Relaxed structures: GaAs

Biaxial strain was applied to GaAs in the (11-20) plane. Positive strain is tensile. The atoms and the rest of the lattice relaxed, so that the only stress is the imposed one.

GaAs (P63mc), relaxed in MS1 (VASP):
{"group": "P6_3mc", "cell": {"a": 4.023, "c": 6.618}, "sites": [["As", "2b", "1/3", "2/3", 0.3747], ["Ga", "2b", "1/3", "2/3", 0.9992]]}

GaAs (P63mc), -0.5% biaxial strain in the (11-20) plane, relaxed in r2SCAN (VASP):
{"group": "Cmc2_1", "cell": {"a": 4.004, "b": 6.882, "c": 6.556}, "sites": [["As", "4a", 0, 0.3325, 0.626], ["Ga", "4a", 0, 0.3334, 0.0001]]}

GaAs (P63mc), -0.5% biaxial strain in the (11-20) plane, relaxed in PBEsol (VASP):
{"group": "Cmc2_1", "cell": {"a": 4.002, "b": 6.876, "c": 6.544}, "sites": [["As", "4a", 0, 0.3326, 0.6258], ["Ga", "4a", 0, 0.3331, 0.0003]]}

GaAs (P63mc), -0.5% biaxial strain in the (11-20) plane, relaxed in LDA (GPAW):
{"group": "Cmc2_1", "cell": {"a": 3.981, "b": 6.84, "c": 6.511}, "sites": [["As", "4a", 0, 0.3321, 0.6258], ["Ga", "4a", 0, 0.3337, 0.0003]]}

GaAs (P63mc), -0.5% biaxial strain in the (11-20) plane, relaxed in MS1 (VASP):
{"group": "Cmc2_1", "cell": {"a": 4.032, "b": 6.933, "c": 6.586}, "sites": [["As", "4a", 0, 0.3323, 0.6255], ["Ga", "4a", 0, 0.3337, 0.0006]]}

GaAs (P63mc), -1% biaxial strain in the (11-20) plane, relaxed in r2SCAN (VASP):
{"group": "Cmc2_1", "cell": {"a": 4.016, "b": 6.848, "c": 6.523}, "sites": [["As", "4a", 0, 0.3313, 0.6257], ["Ga", "4a", 0, 0.3337, 0.0004]]}

GaAs (P63mc), -1% biaxial strain in the (11-20) plane, relaxed in PBEsol (VASP):
{"group": "Cmc2_1", "cell": {"a": 4.013, "b": 6.841, "c": 6.511}, "sites": [["As", "4a", 0, 0.3311, 0.6255], ["Ga", "4a", 0, 0.3338, 0.0006]]}

GaAs (P63mc), -1% biaxial strain in the (11-20) plane, relaxed in LDA (GPAW):
{"group": "Cmc2_1", "cell": {"a": 3.994, "b": 6.805, "c": 6.478}, "sites": [["As", "4a", 0, 0.3309, 0.6255], ["Ga", "4a", 0, 0.3339, 0.0006]]}

GaAs (P63mc), -1% biaxial strain in the (11-20) plane, relaxed in MS1 (VASP):
{"group": "Cmc2_1", "cell": {"a": 4.035, "b": 6.898, "c": 6.552}, "sites": [["As", "4a", 0, 0.3286, 0.6258], ["Ga", "4a", 0, 0.3371, 0.0003]]}

GaAs (P63mc), -1.5% biaxial strain in the (11-20) plane, relaxed in r2SCAN (VASP):
{"group": "Cmc2_1", "cell": {"a": 4.028, "b": 6.813, "c": 6.49}, "sites": [["As", "4a", 0, 0.3299, 0.6254], ["Ga", "4a", 0, 0.3342, 0.0007]]}

GaAs (P63mc), -1.5% biaxial strain in the (11-20) plane, relaxed in LDA (GPAW):
{"group": "Cmc2_1", "cell": {"a": 4.008, "b": 6.771, "c": 6.445}, "sites": [["As", "4a", 0, 0.3294, 0.6252], ["Ga", "4a", 0, 0.3343, 0.0009]]}

GaAs (P63mc), -1.5% biaxial strain in the (11-20) plane, relaxed in MS1 (VASP):
{"group": "Cmc2_1", "cell": {"a": 4.042, "b": 6.863, "c": 6.519}, "sites": [["As", "4a", 0, 0.3275, 0.6257], ["Ga", "4a", 0, 0.3376, 0.0004]]}

GaAs (P63mc), -1.5% biaxial strain in the (11-20) plane, other dimensions held, relaxed in r2SCAN (VASP):
{"group": "Cmc2_1", "cell": {"a": 3.993, "b": 6.813, "c": 6.49}, "sites": [["As", "4a", 0, 0.3311, 0.6257], ["Ga", "4a", 0, 0.3339, 0.0004]]}

GaAs (P63mc), -1.5% biaxial strain in the (11-20) plane, other dimensions held, relaxed in PBEsol (VASP):
{"group": "Cmc2_1", "cell": {"a": 3.99, "b": 6.806, "c": 6.478}, "sites": [["As", "4a", 0, 0.3312, 0.6256], ["Ga", "4a", 0, 0.3337, 0.0005]]}

GaAs (P63mc), -1.5% biaxial strain in the (11-20) plane, other dimensions held, relaxed in LDA (GPAW):
{"group": "Cmc2_1", "cell": {"a": 3.969, "b": 6.771, "c": 6.445}, "sites": [["As", "4a", 0, 0.3309, 0.6256], ["Ga", "4a", 0, 0.334, 0.0005]]}

GaAs (P63mc), -1.5% biaxial strain in the (11-20) plane, other dimensions held, relaxed in MS1 (VASP):
{"group": "Cmc2_1", "cell": {"a": 4.023, "b": 6.863, "c": 6.519}, "sites": [["As", "4a", 0, 0.3274, 0.6258], ["Ga", "4a", 0, 0.3382, 0.0003]]}
